Relaxed structures: Na2La2Si3O10

Biaxial strain was applied to Na2La2Si3O10 in the (001) plane. Positive strain is tensile. The atoms and the rest of the lattice relaxed, so that the only stress is the imposed one.

Na2La2Si3O10 (I4/mmm), -0.8% biaxial strain in the (001) plane, relaxed in r2SCAN:
{"group": "I4/mmm", "cell": {"a": 3.499, "c": 29.575}, "sites": [["La", "4e", 0, 0, 0.4269], ["Na", "4e", 0, 0, 0.2841], ["O", "4c", 0, 0.5, 0], ["O", "4e", 0, 0, 0.0606], ["O", "4e", 0, 0, 0.2068], ["O", "8g", 0, 0.5, 0.1357], ["Si", "2a", 0, 0, 0], ["Si", "4e", 0, 0, 0.1529]]}

Na2La2Si3O10 (I4/mmm), -0.8% biaxial strain in the (001) plane, relaxed in PBEsol:
{"group": "I4/mmm", "cell": {"a": 3.502, "c": 29.359}, "sites": [["La", "4e", 0, 0, 0.4274], ["Na", "4e", 0, 0, 0.2844], ["O", "4c", 0, 0.5, 0], ["O", "4e", 0, 0, 0.061], ["O", "4e", 0, 0, 0.2062], ["O", "8g", 0, 0.5, 0.1344], ["Si", "2a", 0, 0, 0], ["Si", "4e", 0, 0, 0.1516]]}

Na2La2Si3O10 (I4/mmm), -1.6% biaxial strain in the (001) plane, relaxed in r2SCAN:
{"group": "I4/mmm", "cell": {"a": 3.471, "c": 29.783}, "sites": [["La", "4e", 0, 0, 0.4266], ["Na", "4e", 0, 0, 0.2838], ["O", "4c", 0, 0.5, 0], ["O", "4e", 0, 0, 0.0605], ["O", "4e", 0, 0, 0.2067], ["O", "8g", 0, 0.5, 0.1359], ["Si", "2a", 0, 0, 0], ["Si", "4e", 0, 0, 0.1531]]}

Na2La2Si3O10 (I4/mmm), -1.6% biaxial strain in the (001) plane, relaxed in PBEsol:
{"group": "I4/mmm", "cell": {"a": 3.474, "c": 29.575}, "sites": [["La", "4e", 0, 0, 0.4272], ["Na", "4e", 0, 0, 0.2841], ["O", "4c", 0, 0.5, 0], ["O", "4e", 0, 0, 0.0609], ["O", "4e", 0, 0, 0.2062], ["O", "8g", 0, 0.5, 0.1346], ["Si", "2a", 0, 0, 0], ["Si", "4e", 0, 0, 0.1519]]}

Na2La2Si3O10 (I4/mmm), -2.4% biaxial strain in the (001) plane, relaxed in r2SCAN:
{"group": "I4/mmm", "cell": {"a": 3.443, "c": 29.991}, "sites": [["La", "4e", 0, 0, 0.4264], ["Na", "4e", 0, 0, 0.2834], ["O", "4c", 0, 0.5, 0], ["O", "4e", 0, 0, 0.0605], ["O", "4e", 0, 0, 0.2067], ["O", "8g", 0, 0.5, 0.136], ["Si", "2a", 0, 0, 0], ["Si", "4e", 0, 0, 0.1534]]}

Na2La2Si3O10 (I4/mmm), -2.4% biaxial strain in the (001) plane, relaxed in PBEsol:
{"group": "I4/mmm", "cell": {"a": 3.446, "c": 29.787}, "sites": [["La", "4e", 0, 0, 0.427], ["Na", "4e", 0, 0, 0.2838], ["O", "4c", 0, 0.5, 0], ["O", "4e", 0, 0, 0.0609], ["O", "4e", 0, 0, 0.2062], ["O", "8g", 0, 0.5, 0.1348], ["Si", "2a", 0, 0, 0], ["Si", "4e", 0, 0, 0.1522]]}

Na2La2Si3O10 (I4/mmm), -2.4% biaxial strain in the (001) plane, other dimensions held, relaxed in r2SCAN:
{"group": "I4/mmm", "cell": {"a": 3.443, "c": 29.373}, "sites": [["La", "4e", 0, 0, 0.4262], ["Na", "4e", 0, 0, 0.2839], ["O", "4c", 0, 0.5, 0], ["O", "4e", 0, 0, 0.0612], ["O", "4e", 0, 0, 0.208], ["O", "8g", 0, 0.5, 0.1366], ["Si", "2a", 0, 0, 0], ["Si", "4e", 0, 0, 0.154]]}

Na2La2Si3O10 (I4/mmm), -2.4% biaxial strain in the (001) plane, other dimensions held, relaxed in PBEsol:
{"group": "I4/mmm", "cell": {"a": 3.446, "c": 29.146}, "sites": [["La", "4e", 0, 0, 0.4268], ["Na", "4e", 0, 0, 0.2842], ["O", "4c", 0, 0.5, 0], ["O", "4e", 0, 0, 0.0617], ["O", "4e", 0, 0, 0.2076], ["O", "8g", 0, 0.5, 0.1354], ["Si", "2a", 0, 0, 0], ["Si", "4e", 0, 0, 0.1527]]}
